Relaxed structures: CdIn2O4

In CdIn2O4, one O atom in 16 was replaced by H, C or Si. All runs used one cell of 28 atoms, in which the atoms and the lattice relaxed.

H substituting for O in CdIn2O4 (I41/amd), 1 in 16, relaxed in r2SCAN (VASP):
28
Lattice="4.6086 -0.0378 4.6086 4.65 0 -4.65 -0.0377 9.2791 -0.0377" pbc="T T T"
In 3.477 8.113 -3.423
O 5.938 1.256 -1.318
O 3.379 7.99 -1.271
In 5.757 3.478 -1.213
In 3.457 5.777 -1.193
In 1.227 8.113 -1.173
O 3.566 3.589 -1.084
O 5.641 5.675 -1.088
Cd 4.684 0.033 0.034
Cd 0.001 4.671 0.001
O 8.2 0.927 0.942
O 5.63 3.584 0.98
O 3.562 5.675 0.991
O 0.972 8.209 0.972
In 1.149 1.144 1.149
In 3.437 3.478 1.107
In 5.754 5.772 1.104
O 1.247 3.325 1.247
O 7.947 5.924 1.217
O 3.332 1.256 1.288
O 5.903 7.973 1.253
Cd 6.894 2.263 2.244
Cd 2.299 6.932 2.299
O 3.308 3.398 3.308
O 5.867 5.924 3.297
H 3.439 8.025 3.439
In 3.459 1.267 3.459
O 5.592 0.927 3.55

H substituting for O in CdIn2O4 (I41/amd), 1 in 16, relaxed in PBEsol (VASP):
28
Lattice="4.6007 -0.0349 4.6007 4.6384 0 -4.6384 -0.0349 9.2586 -0.0349" pbc="T T T"
In 3.472 8.095 -3.413
O 5.922 1.252 -1.309
O 3.376 7.975 -1.263
In 5.747 3.472 -1.207
In 3.451 5.764 -1.188
In 1.226 8.095 -1.167
O 3.556 3.577 -1.083
O 5.634 5.666 -1.085
Cd 4.674 0.031 0.035
Cd 0.001 4.658 0.001
O 8.18 0.933 0.949
O 5.623 3.574 0.984
O 3.553 5.666 0.996
O 0.977 8.19 0.977
In 1.148 1.143 1.148
In 3.432 3.472 1.108
In 5.743 5.762 1.105
O 1.244 3.322 1.244
O 7.936 5.91 1.215
O 3.329 1.252 1.283
O 5.891 7.961 1.252
Cd 6.881 2.262 2.243
Cd 2.304 6.925 2.304
O 3.307 3.391 3.307
O 5.854 5.91 3.298
H 3.426 8.015 3.426
O 5.588 0.933 3.542
In 3.453 1.261 3.453

C substituting for O in CdIn2O4 (I41/amd), 1 in 16, spin-polarized, relaxed in r2SCAN (VASP):
28
Lattice="4.6417 0.0405 4.6417 4.6205 0 -4.6205 0.0406 9.2653 0.0406" pbc="T T T"
O 3.628 1.059 -3.535
In 3.513 8.132 -3.388
Cd 2.326 2.341 -2.294
O 5.937 1.311 -1.238
O 3.393 7.988 -1.228
In 5.795 3.489 -1.127
In 3.475 5.77 -1.146
In 1.232 8.132 -1.107
O 1.085 1.059 -0.992
O 3.608 3.588 -1.013
O 5.641 5.648 -1.011
Cd 4.631 0.024 0.011
O 3.609 5.648 1.02
O 5.686 3.636 1.066
O 1.054 8.232 1.054
In 1.2 1.16 1.2
In 3.494 3.489 1.174
In 5.795 5.836 1.175
O 3.383 1.311 1.317
O 1.303 3.362 1.303
O 7.994 5.969 1.316
O 5.961 8.028 1.34
Cd 2.322 6.894 2.322
O 3.379 3.393 3.379
O 5.936 5.969 3.373
In 3.531 1.247 3.531
C 3.525 8.207 3.525
Cd 4.66 4.685 4.66

C substituting for O in CdIn2O4 (I41/amd), 1 in 16, spin-polarized, relaxed in PBEsol (VASP):
28
Lattice="4.6323 0.034 4.6323 4.6093 0 -4.6093 0.034 9.2498 0.034" pbc="T T T"
O 3.609 1.057 -3.532
In 3.499 8.111 -3.39
Cd 2.316 2.336 -2.293
O 5.914 1.302 -1.236
O 3.377 7.977 -1.232
In 5.779 3.483 -1.128
In 3.465 5.761 -1.144
In 1.219 8.111 -1.11
O 1.077 1.057 -1
O 3.593 3.581 -1.017
O 5.634 5.646 -1.018
Cd 4.621 0.018 0.012
O 3.592 5.646 1.025
O 5.671 3.623 1.062
O 1.061 8.214 1.061
In 1.191 1.158 1.191
In 3.481 3.483 1.169
In 5.78 5.818 1.17
O 3.373 1.302 1.304
O 1.294 3.355 1.294
O 7.975 5.943 1.308
O 5.934 8.006 1.325
Cd 2.328 6.906 2.328
O 3.371 3.381 3.371
O 5.917 5.943 3.366
In 3.514 1.237 3.514
C 3.537 8.193 3.537
Cd 4.648 4.666 4.648

Si substituting for O in CdIn2O4 (I41/amd), 1 in 16, spin-polarized, relaxed in r2SCAN (VASP):
28
Lattice="4.6849 0.051 4.6849 4.6793 0 -4.6793 0.0512 9.353 0.0512" pbc="T T T"
O 3.721 1.12 -3.542
O 3.429 5.992 -3.322
In 3.579 8.264 -3.343
Cd 2.376 2.386 -2.303
O 1.357 5.992 -1.251
O 6.017 1.362 -1.245
In 3.521 5.791 -1.158
O 3.477 8.075 -1.202
In 5.859 3.516 -1.118
In 1.336 8.264 -1.101
O 1.137 1.12 -0.958
O 3.668 3.604 -1.011
O 5.672 5.657 -0.987
Cd 4.718 0.057 0.039
O 3.692 5.657 0.993
O 1.042 8.357 1.042
O 5.772 3.695 1.093
In 1.242 1.218 1.242
In 3.561 3.516 1.18
In 5.885 5.907 1.206
O 3.434 1.362 1.338
O 1.346 3.453 1.346
O 6.059 8.112 1.38
Cd 2.015 6.609 2.015
O 3.415 3.477 3.415
Si 3.371 8.138 3.371
In 3.614 1.371 3.614
Cd 4.699 4.757 4.699

Si substituting for O in CdIn2O4 (I41/amd), 1 in 16, spin-polarized, relaxed in PBEsol (VASP) (doubtful):
28
Lattice="4.659 0.0689 4.659 4.6589 0 -4.6589 0.0686 9.3782 0.0686" pbc="T T T"
O 3.721 1.132 -3.5
O 3.416 6.003 -3.316
In 3.556 8.289 -3.331
Cd 2.374 2.397 -2.285
O 6.012 1.359 -1.222
In 3.503 5.806 -1.156
O 1.343 6.003 -1.243
O 3.463 8.098 -1.196
In 5.838 3.528 -1.11
In 1.328 8.289 -1.103
O 3.657 3.616 -1.002
O 5.654 5.677 -0.991
O 1.159 1.132 -0.938
Cd 4.676 0.062 0.017
Cd 0.036 4.723 0.036
O 3.668 5.677 0.995
O 5.751 3.717 1.092
O 1.055 8.361 1.055
In 3.549 3.528 1.179
In 5.857 5.934 1.199
In 1.252 1.212 1.252
O 1.345 3.45 1.345
O 3.437 1.359 1.353
O 6.016 8.142 1.357
Cd 2.039 6.641 2.039
O 3.411 3.517 3.411
Si 3.363 8.223 3.363
In 3.625 1.424 3.625
